Relaxed structures: WRuCu

In WRuCu, every Ru atom was replaced by Al, Co, Ir or Pt. Each began in the structure of WRuCu, and the atoms and the lattice relaxed within its symmetry.

WRuCu (I4mm), relaxed in AM05 (VASP):
{"group": "I4mm", "cell": {"a": 3.113, "c": 8.354}, "sites": [["Cu", "2a", 0, 0, 0.3287], ["Ru", "2a", 0, 0, 0.6631], ["W", "2a", 0, 0, 0.9973]]}

WRuCu (I4mm), relaxed in OFR2 (VASP):
{"group": "I4mm", "cell": {"a": 3.127, "c": 8.344}, "sites": [["Cu", "2a", 0, 0, 0.3291], ["Ru", "2a", 0, 0, 0.6629], ["W", "2a", 0, 0, 0.9971]]}

WRuCu (I4mm), relaxed in vdW-DF-cx (SIESTA):
{"group": "I4mm", "cell": {"a": 3.138, "c": 8.353}, "sites": [["Cu", "2a", 0, 0, 0.3292], ["Ru", "2a", 0, 0, 0.6627], ["W", "2a", 0, 0, 0.9972]]}

WAlCu (I4mm), relaxed in PBEsol (GPAW):
{"group": "I4mm", "cell": {"a": 2.694, "c": 11.457}, "sites": [["Al", "2a", 0, 0, 0.6708], ["Cu", "2a", 0, 0, 0.3246], ["W", "2a", 0, 0, 0.9937]]}

WAlCu (I4mm), relaxed in AM05 (VASP):
{"group": "I4mm", "cell": {"a": 2.69, "c": 11.437}, "sites": [["Al", "2a", 0, 0, 0.6709], ["Cu", "2a", 0, 0, 0.3245], ["W", "2a", 0, 0, 0.9937]]}

WAlCu (I4mm), relaxed in r2SCAN+rVV10 (VASP):
{"group": "I4mm", "cell": {"a": 2.685, "c": 11.479}, "sites": [["Al", "2a", 0, 0, 0.6712], ["Cu", "2a", 0, 0, 0.3238], ["W", "2a", 0, 0, 0.9941]]}

WAlCu (I4mm), relaxed in vdW-DF-cx (SIESTA):
{"group": "I4mm", "cell": {"a": 2.702, "c": 11.528}, "sites": [["Al", "2a", 0, 0, 0.6708], ["Cu", "2a", 0, 0, 0.3249], ["W", "2a", 0, 0, 0.9934]]}

WCoCu (I4mm), unstable to distortion according to a learned potential, relaxed in PBEsol (GPAW):
{"group": "I4mm", "cell": {"a": 3.041, "c": 8.017}, "sites": [["Co", "2a", 0, 0, 0.6635], ["Cu", "2a", 0, 0, 0.3226], ["W", "2a", 0, 0, 0.003]]}

WCoCu (I4mm), unstable to distortion according to a learned potential, relaxed in AM05 (VASP):
{"group": "I4mm", "cell": {"a": 3.027, "c": 8.027}, "sites": [["Co", "2a", 0, 0, 0.6638], ["Cu", "2a", 0, 0, 0.3221], ["W", "2a", 0, 0, 0.0032]]}

WCoCu (I4mm), unstable to distortion according to a learned potential, relaxed in r2SCAN+rVV10 (VASP):
{"group": "I4mm", "cell": {"a": 3.035, "c": 8.007}, "sites": [["Co", "2a", 0, 0, 0.663], ["Cu", "2a", 0, 0, 0.3228], ["W", "2a", 0, 0, 0.0033]]}

WCoCu (I4mm), unstable to distortion according to a learned potential, relaxed in vdW-DF-cx (SIESTA):
{"group": "I4mm", "cell": {"a": 3.042, "c": 8.066}, "sites": [["Co", "2a", 0, 0, 0.6642], ["Cu", "2a", 0, 0, 0.3221], ["W", "2a", 0, 0, 0.0028]]}

WIrCu (I4mm), unstable to distortion according to a learned potential, relaxed in PBEsol (GPAW):
{"group": "I4mm", "cell": {"a": 3.174, "c": 8.242}, "sites": [["Cu", "2a", 0, 0, 0.3279], ["Ir", "2a", 0, 0, 0.6635], ["W", "2a", 0, 0, 0.9977]]}

WIrCu (I4mm), unstable to distortion according to a learned potential, relaxed in AM05 (VASP):
{"group": "I4mm", "cell": {"a": 3.166, "c": 8.245}, "sites": [["Cu", "2a", 0, 0, 0.3277], ["Ir", "2a", 0, 0, 0.6637], ["W", "2a", 0, 0, 0.9977]]}

WIrCu (I4mm), unstable to distortion according to a learned potential, relaxed in r2SCAN+rVV10 (VASP):
{"group": "I4mm", "cell": {"a": 3.178, "c": 8.247}, "sites": [["Cu", "2a", 0, 0, 0.3284], ["Ir", "2a", 0, 0, 0.6626], ["W", "2a", 0, 0, 0.9981]]}

WIrCu (I4mm), unstable to distortion according to a learned potential, relaxed in vdW-DF-cx (SIESTA):
{"group": "I4mm", "cell": {"a": 3.179, "c": 8.293}, "sites": [["Cu", "2a", 0, 0, 0.328], ["Ir", "2a", 0, 0, 0.6638], ["W", "2a", 0, 0, 0.9973]]}

WPtCu (I4mm), unstable to distortion according to a learned potential, relaxed in r2SCAN (VASP):
{"group": "I4mm", "cell": {"a": 3.176, "c": 8.447}, "sites": [["Cu", "2a", 0, 0, 0.3283], ["Pt", "2a", 0, 0, 0.6696], ["W", "2a", 0, 0, 0.9912]]}

WPtCu (I4mm), unstable to distortion according to a learned potential, relaxed in PBEsol (GPAW):
{"group": "I4mm", "cell": {"a": 3.166, "c": 8.387}, "sites": [["Cu", "2a", 0, 0, 0.3282], ["Pt", "2a", 0, 0, 0.6694], ["W", "2a", 0, 0, 0.9914]]}

WPtCu (I4mm), unstable to distortion according to a learned potential, relaxed in AM05 (VASP):
{"group": "I4mm", "cell": {"a": 3.154, "c": 8.39}, "sites": [["Cu", "2a", 0, 0, 0.3279], ["Pt", "2a", 0, 0, 0.6697], ["W", "2a", 0, 0, 0.9915]]}

WPtCu (I4mm), unstable to distortion according to a learned potential, relaxed in OFR2 (VASP):
{"group": "I4mm", "cell": {"a": 3.168, "c": 8.386}, "sites": [["Cu", "2a", 0, 0, 0.3283], ["Pt", "2a", 0, 0, 0.6696], ["W", "2a", 0, 0, 0.9912]]}

WPtCu (I4mm), unstable to distortion according to a learned potential, relaxed in r2SCAN+rVV10 (VASP):
{"group": "I4mm", "cell": {"a": 3.162, "c": 8.411}, "sites": [["Cu", "2a", 0, 0, 0.3287], ["Pt", "2a", 0, 0, 0.6694], ["W", "2a", 0, 0, 0.991]]}

WPtCu (I4mm), unstable to distortion according to a learned potential, relaxed in vdW-DF-cx (SIESTA):
{"group": "I4mm", "cell": {"a": 3.165, "c": 8.465}, "sites": [["Cu", "2a", 0, 0, 0.3284], ["Pt", "2a", 0, 0, 0.6694], ["W", "2a", 0, 0, 0.9913]]}

WCoCu (I4mm), held on the lattice of WRuCu, relaxed in r2SCAN (VASP):
{"group": "I4mm", "cell": {"a": 3.136, "c": 8.399}, "sites": [["Co", "2a", 0, 0, 0.6575], ["Cu", "2a", 0, 0, 0.3245], ["W", "2a", 0, 0, 0.0071]]}

WCoCu (I4mm), held on the lattice of WRuCu, relaxed in PBEsol (GPAW):
{"group": "I4mm", "cell": {"a": 3.124, "c": 8.344}, "sites": [["Co", "2a", 0, 0, 0.6585], ["Cu", "2a", 0, 0, 0.3241], ["W", "2a", 0, 0, 0.0065]]}

WCoCu (I4mm), held on the lattice of WRuCu, relaxed in AM05 (VASP):
{"group": "I4mm", "cell": {"a": 3.113, "c": 8.354}, "sites": [["Co", "2a", 0, 0, 0.6586], ["Cu", "2a", 0, 0, 0.3238], ["W", "2a", 0, 0, 0.0067]]}

WCoCu (I4mm), held on the lattice of WRuCu, relaxed in r2SCAN+rVV10 (VASP):
{"group": "I4mm", "cell": {"a": 3.118, "c": 8.382}, "sites": [["Co", "2a", 0, 0, 0.6574], ["Cu", "2a", 0, 0, 0.3245], ["W", "2a", 0, 0, 0.0071]]}

WCoCu (I4mm), held on the lattice of WRuCu, relaxed in vdW-DF-cx (SIESTA):
{"group": "I4mm", "cell": {"a": 3.138, "c": 8.353}, "sites": [["Co", "2a", 0, 0, 0.6588], ["Cu", "2a", 0, 0, 0.3242], ["W", "2a", 0, 0, 0.0061]]}
